Crystal record: ZrPt2Si2 (P4/nmm)

The starting structure is a calculated one from the Alexandria database (agm002240790).

We optimised the atoms and lattice with plane-wave r2SCAN in our DFT code, keeping the symmetry. We then ran the hybrid HSE06 (our DFT code) on the result. For comparison we relaxed it with PBEsol (our DFT code).

Computing times, on virtual CPUs of a shared AMD EPYC server
Method | k-points | One run
r2SCAN (our DFT code) | 8×8×3 | 34 s on 1 CPU
r2SCAN (VASP) | 8×8×3 | not given
PBEsol (our DFT code) | 8×8×3 | 30 s on 1 CPU
r2SCAN-L (VASP) | 8×8×3 | not given
r2SCAN+SOC (our DFT code) | 8×8×3 | 72 s on 2 CPUs
HSE06 (our DFT code) | 8×8×3 | 62 s on 6 CPUs
One run is the wall time to compute the 10-atom cell from scratch, at fixed geometry with those k-points, plus any analysis of its bands, orbitals and charges, which differs between methods.

HSE06 tends to make a metal's bands too wide and its moments too large, so a GGA is often nearer to measurement. The density of states is a broadened average over interpolated bands, and can be 20% or more from the value at the Fermi level itself.

Property | Method and value
Formation energy (eV/atom) | r2SCAN gives −0.969, PBEsol gives −0.968
Volume per atom (Å³) | r2SCAN gives 16.14, PBEsol gives 15.92
Bulk modulus (GPa) | PBEsol gives 197
Density of states at E_F (states/eV per atom) | r2SCAN gives 0.38, HSE06 gives 0.30, PBEsol gives 0.44
Shear modulus (GPa) | PBEsol gives 68
Debye temperature from elasticity (K) | PBEsol gives 327

It has no band gap in r2SCAN, and the states at the Fermi level are mainly Pt d and Zr d. It has none in HSE06 either. The machine-learned potential PET-OMat-S disagrees on the shear modulus, giving 46 GPa.

At 0 K, PBEsol finds no imaginary vibration at the zone centre.

The crystal is tetragonal (P4/nmm). Its primitive cell in JSON:
{"lattice_angstrom": [[3.9023, 0.0, 0.0], [0.0, 3.9023, 0.0], [0.0, 0.0, 10.5962]], "species": ["Si", "Si", "Si", "Si", "Zr", "Zr", "Pt", "Pt", "Pt", "Pt"], "fractional": [[0.0, 0.0, 0.5], [0.5, 0.5, 0.5], [0.5, 0.0, 0.8575], [0.0, 0.5, 0.1425], [0.5, 0.0, 0.2285], [0.0, 0.5, 0.7715], [0.0, 0.0, 0.0], [0.5, 0.5, 0.0], [0.5, 0.0, 0.6369], [0.0, 0.5, 0.3631]]}